Relaxed structures: SrV3O7

In SrV3O7, one V atom in 12 (9-fold site) was replaced by Al or Ta. All runs used one cell of 44 atoms, in which the atoms and the lattice relaxed.

Al substituting for V (9-fold site) in SrV3O7 (Pmmn), 1 in 12, spin-polarized, relaxed in r2SCAN:
{"group": "Amm2", "cell": {"a": 10.456, "b": 10.45, "c": 10.76}, "sites": [["Al", "2a", 0, 0, 0.0454], ["O", "2a", 0, 0, 0.2051], ["O", "2a", 0, 0, 0.7], ["O", "4c", 0.2942, 0, 0.7923], ["O", "4c", 0.3005, 0, 0.2944], ["O", "4e", 0.5, 0.2489, 0.8013], ["O", "8f", 0.1275, 0.1178, 0.9827], ["O", "8f", 0.1308, 0.118, 0.4859], ["O", "8f", 0.2079, 0.2488, 0.2075], ["O", "8f", 0.3701, 0.1298, 0.0159], ["O", "8f", 0.371, 0.1335, 0.5186], ["Sr", "2b", 0.5, 0, 0.1776], ["Sr", "2b", 0.5, 0, 0.6801], ["Sr", "4d", 0, 0.2183, 0.3097], ["V", "2a", 0, 0, 0.5508], ["V", "4c", 0.2617, 0, 0.9388], ["V", "4c", 0.2678, 0, 0.4407], ["V", "4e", 0.5, 0.249, 0.9522], ["V", "8f", 0.2324, 0.247, 0.06]]}

Al substituting for V (9-fold site) in SrV3O7 (Pmmn), 1 in 12, spin-polarized, relaxed in PBEsol:
{"group": "Amm2", "cell": {"a": 10.41, "b": 10.398, "c": 10.789}, "sites": [["Al", "2a", 0, 0, 0.045], ["O", "2a", 0, 0, 0.2051], ["O", "2a", 0, 0, 0.6983], ["O", "4c", 0.2968, 0, 0.7931], ["O", "4c", 0.3023, 0, 0.2957], ["O", "4e", 0.5, 0.2487, 0.8026], ["O", "8f", 0.1279, 0.1181, 0.9818], ["O", "8f", 0.1311, 0.1175, 0.4846], ["O", "8f", 0.2054, 0.2486, 0.2061], ["O", "8f", 0.3701, 0.1302, 0.0175], ["O", "8f", 0.3709, 0.1335, 0.5197], ["Sr", "2b", 0.5, 0, 0.178], ["Sr", "2b", 0.5, 0, 0.6804], ["Sr", "4d", 0, 0.2153, 0.3085], ["V", "2a", 0, 0, 0.5493], ["V", "4c", 0.263, 0, 0.9393], ["V", "4c", 0.2691, 0, 0.442], ["V", "4e", 0.5, 0.2489, 0.9534], ["V", "8f", 0.2316, 0.2472, 0.059]]}

Ta substituting for V (9-fold site) in SrV3O7 (Pmmn), 1 in 12, spin-polarized, relaxed in r2SCAN:
{"group": "Amm2", "cell": {"a": 10.516, "b": 10.563, "c": 10.843}, "sites": [["O", "2a", 0, 0, 0.2169], ["O", "2a", 0, 0, 0.696], ["O", "4c", 0.2994, 0, 0.2931], ["O", "4c", 0.3042, 0, 0.7897], ["O", "4e", 0.5, 0.2474, 0.3036], ["O", "8f", 0.1306, 0.1178, 0.4825], ["O", "8f", 0.1332, 0.1187, 0.9795], ["O", "8f", 0.201, 0.2493, 0.2067], ["O", "8f", 0.37, 0.1317, 0.5181], ["O", "8f", 0.3711, 0.1327, 0.0182], ["Sr", "2b", 0.5, 0, 0.1771], ["Sr", "2b", 0.5, 0, 0.6744], ["Sr", "4d", 0, 0.2415, 0.3215], ["Ta", "2a", 0, 0, 0.0522], ["V", "2a", 0, 0, 0.5466], ["V", "4c", 0.2667, 0, 0.4386], ["V", "4c", 0.2714, 0, 0.936], ["V", "4e", 0.5, 0.2492, 0.4533], ["V", "8f", 0.2349, 0.2492, 0.5613]]}

Ta substituting for V (9-fold site) in SrV3O7 (Pmmn), 1 in 12, spin-polarized, relaxed in PBEsol:
{"group": "Amm2", "cell": {"a": 10.472, "b": 10.569, "c": 10.713}, "sites": [["O", "2a", 0, 0, 0.2035], ["O", "2a", 0, 0, 0.7022], ["O", "4c", 0.3, 0, 0.2931], ["O", "4c", 0.3006, 0, 0.7909], ["O", "4e", 0.5, 0.2498, 0.8027], ["O", "8f", 0.1304, 0.1162, 0.4838], ["O", "8f", 0.1311, 0.1236, 0.9781], ["O", "8f", 0.1997, 0.2489, 0.2078], ["O", "8f", 0.3702, 0.1321, 0.0182], ["O", "8f", 0.3712, 0.1318, 0.5198], ["Sr", "2b", 0.5, 0, 0.177], ["Sr", "2b", 0.5, 0, 0.676], ["Sr", "4d", 0, 0.234, 0.3203], ["Ta", "2a", 0, 0, 0.0372], ["V", "2a", 0, 0, 0.5503], ["V", "4c", 0.2677, 0, 0.441], ["V", "4c", 0.2685, 0, 0.9378], ["V", "4e", 0.5, 0.2496, 0.9546], ["V", "8f", 0.2352, 0.248, 0.5605]]}
